Relaxed structures: HfSiO4

In HfSiO4, one Si atom in 4 was replaced by Ga, Ag or Sb. All runs used one cell of 24 atoms, in which the atoms and the lattice relaxed.

Ga substituting for Si in HfSiO4 (Cmmm), 1 in 4, relaxed in PBEsol (VASP):
{"group": "Immm", "cell": {"a": 6.387, "b": 6.516, "c": 11.995}, "sites": [["Ga", "2d", 0, 0.5, 0], ["Hf", "4i", 0, 0, 0.1256], ["Hf", "4i", 0, 0, 0.374], ["O", "4e", 0.2179, 0, 0], ["O", "4f", 0.208, 0, 0.5], ["O", "8l", 0, 0.3134, 0.1448], ["O", "8l", 0, 0.3225, 0.3788], ["O", "8m", 0.2207, 0, 0.2488], ["Si", "2b", 0, 0.5, 0.5], ["Si", "4j", 0, 0.5, 0.2549]]}

Ag substituting for Si in HfSiO4 (Cmmm), 1 in 4, spin-polarized, relaxed in PBEsol (VASP):
{"group": "Immm", "cell": {"a": 6.404, "b": 6.515, "c": 12.153}, "sites": [["Ag", "2d", 0, 0.5, 0], ["Hf", "4i", 0, 0, 0.1248], ["Hf", "4i", 0, 0, 0.3708], ["O", "4e", 0.2169, 0, 0], ["O", "4f", 0.1973, 0, 0.5], ["O", "8l", 0, 0.312, 0.1521], ["O", "8l", 0, 0.3226, 0.3798], ["O", "8m", 0.2189, 0, 0.2469], ["Si", "2b", 0, 0.5, 0.5], ["Si", "4j", 0, 0.5, 0.2604]]}

Sb substituting for Si in HfSiO4 (Cmmm), 1 in 4, spin-polarized, relaxed in PBEsol (VASP):
{"group": "Immm", "cell": {"a": 6.491, "b": 6.545, "c": 12.064}, "sites": [["Hf", "4i", 0, 0, 0.1257], ["Hf", "4i", 0, 0, 0.3692], ["O", "4e", 0.2152, 0, 0], ["O", "4f", 0.1943, 0, 0.5], ["O", "8l", 0, 0.3131, 0.1476], ["O", "8l", 0, 0.3227, 0.3802], ["O", "8m", 0.2208, 0, 0.2476], ["Sb", "2d", 0, 0.5, 0], ["Si", "2b", 0, 0.5, 0.5], ["Si", "4j", 0, 0.5, 0.2606]]}
